Relaxed structures: PbOsAs2

In PbOsAs2 at 4 GPa, every Os atom was replaced by Mn, Ir or Pt. Each began in the structure of PbOsAs2, and the atoms and the lattice relaxed at 4 GPa within its symmetry.

PbMnAs2 (R3m), at 4 GPa, spin-polarized, relaxed in PBEsol (GPAW) (doubtful):
{"group": "R3m", "cell": {"a": 4.079, "c": 20.152}, "sites": [["As", "3a", 0, 0, 0.3553], ["As", "3a", 0, 0, 0.8936], ["Mn", "3a", 0, 0, 0.0084], ["Pb", "3a", 0, 0, 0.4927]]}

PbIrAs2 (R3m), at 4 GPa, relaxed in PBEsol (GPAW) (doubtful):
{"group": "R3m", "cell": {"a": 3.797, "c": 22.959}, "sites": [["As", "3a", 0, 0, 0.1052], ["As", "3a", 0, 0, 0.6335], ["Ir", "3a", 0, 0, 0.0031], ["Pb", "3a", 0, 0, 0.5083]]}

PbPtAs2 (R3m), at 4 GPa, relaxed in PBEsol (GPAW) (doubtful):
{"group": "R3m", "cell": {"a": 3.987, "c": 21.573}, "sites": [["As", "3a", 0, 0, 0.3651], ["As", "3a", 0, 0, 0.8907], ["Pb", "3a", 0, 0, 0.4931], ["Pt", "3a", 0, 0, 0.0011]]}
